Relaxed structures: Zr2MoFe3

In Zr2MoFe3, one Zr atom in 12 was replaced by Ti or Y. All runs used one cell of 36 atoms, in which the atoms and the lattice relaxed.

Ti substituting for Zr in Zr2MoFe3 (R-3m), 1 in 12, spin-polarized, relaxed in r2SCAN:
36
Lattice="0 2.9301 8.3644 0 -8.7899 -0.0003 7.6127 4.395 0.0001" pbc="T T T"
Mo 0.001 0.001 0
Mo 5.074 0.001 0
Zr 0.004 -5.862 0.539
Zr 2.538 -1.462 0.538
Zr 5.071 2.928 0.539
Fe 2.538 -5.851 2.101
Fe 1.278 -3.668 2.104
Fe 3.797 -3.668 2.104
Fe 6.343 -3.661 2.096
Fe 5.077 -1.466 2.096
Fe 1.272 0.733 2.094
Fe 3.803 0.733 2.094
Fe 6.344 0.734 2.097
Fe 7.611 2.929 2.097
Zr 0.033 -5.841 3.662
Zr 2.538 -1.503 3.66
Zr 5.042 2.949 3.663
Mo 0.022 -2.943 4.182
Mo 5.053 -2.943 4.182
Mo 2.538 1.491 4.182
Ti 2.538 -4.395 4.738
Zr 0.001 0 4.715
Zr 5.075 0 4.715
Fe 0.015 -4.397 6.264
Fe 1.278 -2.21 6.263
Fe 3.797 -2.21 6.263
Fe 6.342 -2.199 6.266
Fe 2.538 0.002 6.265
Fe 1.275 2.212 6.264
Fe 3.8 2.212 6.264
Fe 6.346 2.196 6.266
Fe 5.061 4.393 6.265
Zr 2.538 -4.393 7.789
Zr 0.001 -0.001 7.824
Zr 5.074 -0.001 7.824
Mo 2.538 -1.466 8.363

Ti substituting for Zr in Zr2MoFe3 (R-3m), 1 in 12, spin-polarized, relaxed in PBEsol (doubtful: it relaxed to a cell whose proportions differ from the given one's by over 8%):
36
Lattice="0 2.9228 7.8224 0 -8.7644 -0.0015 7.5909 4.3822 0.0007" pbc="T T T"
Mo 2.53 -4.382 0.002
Mo 0 0 0.004
Mo 5.061 0 0.004
Zr 0.009 -5.846 0.492
Zr 2.53 -1.453 0.493
Zr 5.052 2.919 0.493
Fe 2.53 -5.833 1.969
Fe 1.279 -3.658 1.979
Fe 3.782 -3.658 1.979
Fe 6.323 -3.649 1.961
Fe 5.062 -1.463 1.962
Fe 1.273 0.733 1.952
Fe 3.788 0.733 1.952
Fe 6.328 0.733 1.962
Fe 7.589 2.919 1.962
Zr 0.02 -5.832 3.435
Zr 2.53 -1.484 3.436
Zr 5.041 2.933 3.436
Mo 0.023 -2.934 3.917
Mo 5.038 -2.934 3.917
Mo 2.53 1.489 3.915
Ti 2.53 -4.381 4.341
Zr 0.001 0.002 4.4
Zr 5.06 0.002 4.4
Fe 0.02 -4.387 5.859
Fe 1.28 -2.204 5.859
Fe 3.781 -2.204 5.859
Fe 6.319 -2.194 5.867
Fe 2.53 0.009 5.867
Fe 1.271 2.212 5.858
Fe 3.79 2.212 5.858
Fe 6.332 2.189 5.868
Fe 5.041 4.378 5.86
Zr 2.53 -4.381 7.258
Zr 0.001 0 7.338
Zr 5.06 0 7.338

Y substituting for Zr in Zr2MoFe3 (R-3m), 1 in 12, spin-polarized, relaxed in r2SCAN:
36
Lattice="0 2.9485 8.3947 0 -8.8461 0.0002 7.661 4.423 -0.0001" pbc="T T T"
Mo 0 0 0
Mo 5.107 0 0
Zr 2.554 -1.476 0.536
Zr 7.655 -1.474 0.537
Zr 5.113 2.949 0.537
Fe 2.554 -5.91 2.077
Fe 1.266 -3.68 2.077
Fe 3.841 -3.68 2.077
Fe 6.388 -3.686 2.096
Fe 5.109 -1.471 2.096
Fe 1.275 0.734 2.096
Fe 3.832 0.734 2.096
Fe 6.381 0.737 2.096
Fe 7.659 2.952 2.096
Zr 2.554 -1.459 3.651
Zr 7.647 -1.482 3.652
Zr 5.121 2.941 3.652
Mo 5.139 -2.93 4.195
Mo 2.554 1.437 4.193
Mo 7.629 1.493 4.194
Y 2.554 -4.424 4.74
Zr 0 0 4.737
Zr 5.107 0 4.737
Fe 1.26 -2.194 6.307
Fe 3.847 -2.194 6.307
Fe 6.389 -2.208 6.303
Fe 2.554 -0.005 6.301
Fe 7.638 0.005 6.308
Fe 1.27 2.188 6.308
Fe 3.838 2.188 6.308
Fe 6.379 2.215 6.303
Fe 5.13 4.428 6.308
Zr 2.554 -4.426 7.872
Zr 5.11 0.001 7.863
Zr 7.659 4.424 7.863
Mo 2.554 -1.475 8.392

Y substituting for Zr in Zr2MoFe3 (R-3m), 1 in 12, spin-polarized, relaxed in PBEsol (doubtful: it relaxed to a cell whose proportions differ from the given one's by over 8%):
36
Lattice="0 2.9398 7.8484 0 -8.8195 0 7.6406 4.4098 0" pbc="T T T"
Mo 2.547 -4.41 0
Zr 2.547 -1.47 0.487
Zr 7.636 -1.469 0.487
Zr 5.098 2.941 0.487
Fe 2.547 -5.898 1.933
Fe 1.258 -3.666 1.934
Fe 3.836 -3.666 1.934
Fe 6.373 -3.673 1.96
Fe 5.098 -1.465 1.959
Fe 1.271 0.729 1.96
Fe 3.822 0.729 1.96
Fe 6.361 0.737 1.96
Fe 7.637 2.944 1.959
Zr 2.547 -1.469 3.434
Zr 7.639 -1.472 3.435
Zr 5.095 2.938 3.435
Mo 5.117 -2.926 3.919
Mo 2.547 1.443 3.918
Mo 7.617 1.484 3.919
Y 2.547 -4.409 4.438
Zr 0 0.001 4.407
Zr 5.094 0.001 4.407
Fe 1.248 -2.178 5.899
Fe 3.846 -2.178 5.899
Fe 6.375 -2.201 5.889
Fe 2.547 -0.008 5.89
Fe 7.605 0.008 5.898
Fe 1.263 2.17 5.898
Fe 3.831 2.17 5.898
Fe 6.36 2.209 5.889
Fe 5.129 4.418 5.898
Zr 2.547 -4.412 7.387
Zr 5.095 0 7.364
Zr 7.639 4.41 7.364
Mo 0 2.94 7.847
Mo 5.094 2.94 7.847
